Crystal record: Ba3Au (R-3m)

The starting structure is a calculated one from the Alexandria database (agm003186771).

The geometry is from r2SCAN (our DFT code, 500 eV cutoff) under symmetry constraints. Single-point runs followed with the hybrid HSE06 (our DFT code). Values from PBEsol (our DFT code) and the machine-learned potential PET-OMAD-S follow a separate relaxation.

Computing times, on virtual CPUs of a shared AMD EPYC server
Method | k-points | One run
r2SCAN (our DFT code) | 10×10×10 | 1.9 min on 1 CPU
r2SCAN (VASP) | 10×10×10 | not given
PBEsol (our DFT code) | 10×10×10 | 53 s on 1 CPU
MVS (VASP) | 10×10×10 | not given
r2SCAN+D4+SOC (our DFT code) | 10×10×10 | 97 s on 2 CPUs
HSE06 (our DFT code) | 10×10×10 | 41 s on 16 CPUs
PET-OMAD-S | n/a | under 1 s on 1 CPU
One run is the wall time to compute the 4-atom cell from scratch, at fixed geometry with those k-points, plus any analysis of its bands, orbitals and charges, which differs between methods.

HSE06 tends to make a metal's bands too wide and its moments too large, so a GGA is often nearer to measurement. The density of states is a broadened average over interpolated bands, and can be 20% or more from the value at the Fermi level itself.

data_Ba3Au
_symmetry_space_group_name_H-M 'R-3m'
_symmetry_Int_Tables_number 166
_cell_length_a 4.706
_cell_length_b 4.706
_cell_length_c 34.478
_cell_angle_alpha 90
_cell_angle_beta 90
_cell_angle_gamma 120
loop_
_atom_site_label
_atom_site_fract_x
_atom_site_fract_y
_atom_site_fract_z
Ba1 0 0 0
Ba2 0 0 0.219
Au1 0 0 0.5

Formation energy (eV/atom): r2SCAN gives −0.397, PBEsol gives −0.332, PET-OMAD-S gives −0.300
Volume per atom (Å³): r2SCAN gives 55.11, PBEsol gives 50.47, PET-OMAD-S gives 50.25
Bulk modulus (GPa): PBEsol gives 12, PET-OMAD-S gives 9
Density of states at E_F (states/eV per atom): r2SCAN gives 1.02, HSE06 gives 0.91, PBEsol gives 1.03
Shear modulus (GPa): PBEsol gives 6, PET-OMAD-S gives 5
Debye temperature from elasticity (K): PBEsol gives 95, PET-OMAD-S gives 89
Highest phonon at Γ (cm⁻¹): PBEsol gives 92, PET-OMAD-S gives 86

It has no band gap in r2SCAN. It has none in HSE06 either. Local-orbital LDA in the program SIESTA disagrees on the volume per atom, giving 43.88 Å³.

At 0 K, PBEsol finds no imaginary vibration at the zone centre, though local-orbital LDA in the program SIESTA finds almost no stiffness against one strain.